Relaxed structures from a DFT study of O on F's site in CaF2 (Fm-3m)

They can include metastable forms and reference structures, such as a clean host or a free molecule. Learned potentials proposed many of the starting structures, and made any amorphous part.

A periodic cell (Ca20F39O, net moment 1 μB), relaxed in DD-RSH-CAM:
60
Lattice="-2.7192 5.4383 8.1575 8.1575 5.4383 2.7192 -8.1575 5.4383 -2.7192" pbc="T T T"
O -6.799 6.803 -1.362
F -4.08 4.083 -1.35
Ca -2.729 2.718 0
Ca -5.403 5.46 0.037
Ca -2.716 8.157 -0.005
F -1.35 6.798 1.347
F -1.363 9.518 1.345
F 1.354 4.008 1.357
F -4.071 4.08 1.366
F -1.357 4.081 1.366
F -6.801 6.8 1.414
F -4.07 6.808 1.371
F 1.356 6.796 1.357
F 4.065 6.796 1.367
F -4.089 9.516 1.355
F 1.357 9.603 1.358
Ca -2.712 5.445 2.722
Ca 2.711 5.42 2.715
Ca -5.449 8.161 2.727
Ca 0.003 8.174 2.707
Ca -2.731 10.876 2.711
Ca -0.042 2.702 2.754
F -1.371 4.078 4.089
F 1.347 4.079 4.077
F -4.081 6.802 4.077
F -1.355 6.806 4.052
F 1.353 6.797 4.064
F 4.051 6.79 4.071
F 6.741 6.797 4.076
F -9.531 9.518 4.077
F -6.802 9.523 4.082
F -4.081 9.518 4.074
F -1.358 9.521 4.068
F 1.369 9.516 4.072
F -4.082 12.234 4.075
F -1.374 12.23 4.086
Ca -0.003 5.44 5.429
Ca -2.714 8.163 5.425
Ca 2.722 8.153 5.429
Ca -5.43 10.876 5.44
Ca -0.001 10.879 5.441
Ca -2.729 13.592 5.441
F -1.361 6.8 6.736
F -4.092 6.807 6.782
F 1.368 6.793 6.786
F -4.074 9.516 6.797
F -1.35 9.519 6.795
F 1.366 9.516 6.781
F 4.075 9.519 6.795
F -6.744 12.237 6.794
F -4.058 12.231 6.8
F -1.361 12.235 6.804
F 1.352 12.243 6.819
Ca -2.758 5.459 8.115
Ca 0.035 8.143 8.118
Ca 2.708 10.882 8.147
Ca -2.718 10.859 8.155
Ca -0.007 13.611 8.162
F 1.353 9.52 9.504
F 4.063 9.521 9.506

A periodic cell (Ca20F39O, atomic moments summing to 0.8 μB), relaxed in r2SCAN:
60
Lattice="-2.7192 5.4383 8.1575 8.1575 5.4383 2.7192 -8.1575 5.4383 -2.7192" pbc="T T T"
O -6.796 6.801 -1.357
F -4.079 4.084 -1.347
Ca -2.726 2.722 0.003
Ca 0.012 5.421 0.01
Ca -5.398 5.467 0.042
Ca -2.706 8.161 0.002
F 1.363 3.982 1.363
F -4.063 4.083 1.373
F -1.352 4.079 1.371
F -6.795 6.799 1.418
F -4.061 6.813 1.378
F -1.345 6.797 1.355
F 1.363 6.801 1.362
F 4.069 6.798 1.37
F -4.083 9.517 1.359
F -1.354 9.524 1.355
F 1.361 9.624 1.362
Ca -2.705 5.442 2.729
Ca 2.714 5.423 2.717
Ca -5.44 8.164 2.734
Ca 0.008 8.174 2.716
Ca -2.728 10.873 2.719
Ca -0.036 2.696 2.759
F -1.368 4.077 4.096
F 1.354 4.076 4.078
F -4.076 6.798 4.081
F -1.352 6.806 4.061
F 1.358 6.798 4.071
F 4.059 6.792 4.076
F 6.746 6.799 4.083
F -9.524 9.52 4.088
F -6.799 9.52 4.087
F -4.075 9.518 4.083
F -1.353 9.521 4.077
F 1.372 9.521 4.077
F -4.076 12.238 4.083
F -1.371 12.223 4.097
Ca 0.003 5.436 5.43
Ca -2.713 8.163 5.432
Ca 2.729 8.155 5.43
Ca -5.426 10.872 5.445
Ca 0.003 10.875 5.453
Ca -2.721 13.594 5.451
F -1.356 6.799 6.745
F -4.091 6.813 6.786
F 1.377 6.786 6.787
F -4.07 9.518 6.805
F -1.349 9.515 6.803
F 1.375 9.514 6.787
F 4.081 9.518 6.801
F -6.741 12.237 6.799
F -4.053 12.229 6.806
F -1.353 12.237 6.813
F 1.356 12.245 6.823
Ca -2.755 5.468 8.12
Ca 0.04 8.133 8.122
Ca 2.712 10.882 8.156
Ca -0.002 13.614 8.168
F 1.356 9.518 9.511
F 4.069 9.52 9.508
